Computed properties of InGaAl3B3N8 (Pm)

InGaAl3B3N8 was built from Ga2Al3B3N8 (Pm; itself made from AlN by substitution) by replacing 50% of the Ga by In in an ordered pattern.

The geometry is from PBEsol (VASP, 520 eV cutoff) under symmetry constraints. Single-point runs followed with the hybrid HSE06 (VASP). Values from the machine-learned potential PET-OMAD-S follow a separate relaxation.

Computing times, on virtual CPUs of a shared Intel Xeon server
Method | k-points | One run
PBEsol (VASP) | 5×9×3 | 4.6 min on 1 CPU
r2SCAN+D4 (VASP) | 5×9×3 | 4.7 min on 2 CPUs
HSE06 (VASP) | 3×5×2 | 7.2 min on 8 CPUs
PET-OMAD-S | n/a | under 1 s on 1 CPU
One run is the wall time to compute the 16-atom cell from scratch, at fixed geometry with those k-points, plus any analysis of its bands, orbitals and charges, which differs between methods.

A machine-learned potential finds that this structure, once disturbed, distorts and gains at least 82 meV per atom.

The crystal is monoclinic (Pm). Its primitive cell in extended XYZ format, in Å:
16
Lattice="5.2622 0 -0.0133 0 2.9345 0 -0.0243 0 9.5726" pbc="T T T"
B 4.529 0 4.643
B 0.743 0 7.119
B 0.845 0 2.4
N 3.657 1.467 4.973
N 4.7 0 7.82
N 3.449 1.467 0.548
N 4.681 0 3.076
N 0.682 0 5.479
N 1.469 1.467 7.664
N 0.831 0 0.846
N 1.592 1.467 2.903
Al 4.424 0 0.059
Al 1.667 1.467 4.769
Al 1.666 1.467 0.063
In 3.476 1.467 7.063
Ga 3.529 1.467 2.499

Property | Method and value
Band gap (eV) | PBEsol gives 2.30, HSE06 gives 3.62
Formation energy (eV/atom) | PBEsol gives −0.862, PET-OMAD-S gives −0.849
Volume per atom (Å³) | PBEsol gives 9.24, PET-OMAD-S gives 9.24
Mean static permittivity | PBEsol gives 14.4
Bulk modulus (GPa) | PET-OMAD-S gives 224
Long-wavelength refractive index | PBEsol gives 2.35

In PBEsol the gap is direct; the valence edge is mainly N p.

At 0 K, PBEsol finds no imaginary vibration at the zone centre.